Relaxed structures: Ga5AlSb6

Hydrostatic pressure was applied to Ga5AlSb6. The atoms and the lattice relaxed at each pressure.

Ga5AlSb6 (P3m1), at 1.5 GPa, relaxed in r2SCAN (VASP):
{"group": "P3m1", "cell": {"a": 4.309, "c": 21.058}, "sites": [["Al", "1b", "1/3", "2/3", 0.1669], ["Ga", "1a", 0, 0, 0.5005], ["Ga", "1a", 0, 0, 0.9991], ["Ga", "1b", "1/3", "2/3", 0.6666], ["Ga", "1c", "2/3", "1/3", 0.3343], ["Ga", "1c", "2/3", "1/3", 0.8329], ["Sb", "1a", 0, 0, 0.3756], ["Sb", "1a", 0, 0, 0.8743], ["Sb", "1b", "1/3", "2/3", 0.0409], ["Sb", "1b", "1/3", "2/3", 0.5418], ["Sb", "1c", "2/3", "1/3", 0.2091], ["Sb", "1c", "2/3", "1/3", 0.708]]}

Ga5AlSb6 (P3m1), at 1.5 GPa, relaxed in PBE (VASP):
{"group": "P3m1", "cell": {"a": 4.355, "c": 21.273}, "sites": [["Al", "1b", "1/3", "2/3", 0.1668], ["Ga", "1a", 0, 0, 0.5003], ["Ga", "1a", 0, 0, 0.9996], ["Ga", "1b", "1/3", "2/3", 0.6668], ["Ga", "1c", "2/3", "1/3", 0.3337], ["Ga", "1c", "2/3", "1/3", 0.8333], ["Sb", "1a", 0, 0, 0.3752], ["Sb", "1a", 0, 0, 0.8746], ["Sb", "1b", "1/3", "2/3", 0.0413], ["Sb", "1b", "1/3", "2/3", 0.5417], ["Sb", "1c", "2/3", "1/3", 0.2084], ["Sb", "1c", "2/3", "1/3", 0.7082]]}

Ga5AlSb6 (P3m1), at 3 GPa, relaxed in r2SCAN (VASP):
{"group": "P3m1", "cell": {"a": 4.276, "c": 20.892}, "sites": [["Al", "1b", "1/3", "2/3", 0.1669], ["Ga", "1a", 0, 0, 0.5005], ["Ga", "1a", 0, 0, 0.9992], ["Ga", "1b", "1/3", "2/3", 0.6667], ["Ga", "1c", "2/3", "1/3", 0.3343], ["Ga", "1c", "2/3", "1/3", 0.8329], ["Sb", "1a", 0, 0, 0.3756], ["Sb", "1a", 0, 0, 0.8743], ["Sb", "1b", "1/3", "2/3", 0.0409], ["Sb", "1b", "1/3", "2/3", 0.5418], ["Sb", "1c", "2/3", "1/3", 0.2091], ["Sb", "1c", "2/3", "1/3", 0.708]]}

Ga5AlSb6 (P3m1), at 3 GPa, relaxed in PBE (VASP):
{"group": "P3m1", "cell": {"a": 4.317, "c": 21.081}, "sites": [["Al", "1b", "1/3", "2/3", 0.1668], ["Ga", "1a", 0, 0, 0.5003], ["Ga", "1a", 0, 0, 0.9995], ["Ga", "1b", "1/3", "2/3", 0.6668], ["Ga", "1c", "2/3", "1/3", 0.3338], ["Ga", "1c", "2/3", "1/3", 0.8332], ["Sb", "1a", 0, 0, 0.3753], ["Sb", "1a", 0, 0, 0.8746], ["Sb", "1b", "1/3", "2/3", 0.0412], ["Sb", "1b", "1/3", "2/3", 0.5417], ["Sb", "1c", "2/3", "1/3", 0.2085], ["Sb", "1c", "2/3", "1/3", 0.7082]]}

Ga5AlSb6 (P3m1), at 4.5 GPa, relaxed in r2SCAN (VASP):
{"group": "P3m1", "cell": {"a": 4.246, "c": 20.744}, "sites": [["Al", "1b", "1/3", "2/3", 0.1667], ["Ga", "1a", 0, 0, 0.5004], ["Ga", "1a", 0, 0, 0.9992], ["Ga", "1b", "1/3", "2/3", 0.6669], ["Ga", "1c", "2/3", "1/3", 0.3341], ["Ga", "1c", "2/3", "1/3", 0.8332], ["Sb", "1a", 0, 0, 0.3754], ["Sb", "1a", 0, 0, 0.8743], ["Sb", "1b", "1/3", "2/3", 0.0408], ["Sb", "1b", "1/3", "2/3", 0.5418], ["Sb", "1c", "2/3", "1/3", 0.2089], ["Sb", "1c", "2/3", "1/3", 0.7082]]}

Ga5AlSb6 (P3m1), at 4.5 GPa, relaxed in PBE (VASP):
{"group": "P3m1", "cell": {"a": 4.283, "c": 20.913}, "sites": [["Al", "1b", "1/3", "2/3", 0.1668], ["Ga", "1a", 0, 0, 0.5003], ["Ga", "1a", 0, 0, 0.9995], ["Ga", "1b", "1/3", "2/3", 0.6668], ["Ga", "1c", "2/3", "1/3", 0.3339], ["Ga", "1c", "2/3", "1/3", 0.8332], ["Sb", "1a", 0, 0, 0.3753], ["Sb", "1a", 0, 0, 0.8745], ["Sb", "1b", "1/3", "2/3", 0.0412], ["Sb", "1b", "1/3", "2/3", 0.5417], ["Sb", "1c", "2/3", "1/3", 0.2086], ["Sb", "1c", "2/3", "1/3", 0.7081]]}

Ga5AlSb6 (P3m1), at 6 GPa, relaxed in r2SCAN (VASP):
{"group": "P3m1", "cell": {"a": 4.219, "c": 20.61}, "sites": [["Al", "1b", "1/3", "2/3", 0.1667], ["Ga", "1a", 0, 0, 0.5005], ["Ga", "1a", 0, 0, 0.9991], ["Ga", "1b", "1/3", "2/3", 0.6669], ["Ga", "1c", "2/3", "1/3", 0.3342], ["Ga", "1c", "2/3", "1/3", 0.8331], ["Sb", "1a", 0, 0, 0.3755], ["Sb", "1a", 0, 0, 0.8743], ["Sb", "1b", "1/3", "2/3", 0.0408], ["Sb", "1b", "1/3", "2/3", 0.5419], ["Sb", "1c", "2/3", "1/3", 0.209], ["Sb", "1c", "2/3", "1/3", 0.7081]]}

Ga5AlSb6 (P3m1), at 6 GPa, relaxed in PBE (VASP):
{"group": "P3m1", "cell": {"a": 4.253, "c": 20.76}, "sites": [["Al", "1b", "1/3", "2/3", 0.1668], ["Ga", "1a", 0, 0, 0.5004], ["Ga", "1a", 0, 0, 0.9995], ["Ga", "1b", "1/3", "2/3", 0.6668], ["Ga", "1c", "2/3", "1/3", 0.334], ["Ga", "1c", "2/3", "1/3", 0.8332], ["Sb", "1a", 0, 0, 0.3753], ["Sb", "1a", 0, 0, 0.8745], ["Sb", "1b", "1/3", "2/3", 0.0411], ["Sb", "1b", "1/3", "2/3", 0.5417], ["Sb", "1c", "2/3", "1/3", 0.2086], ["Sb", "1c", "2/3", "1/3", 0.7081]]}
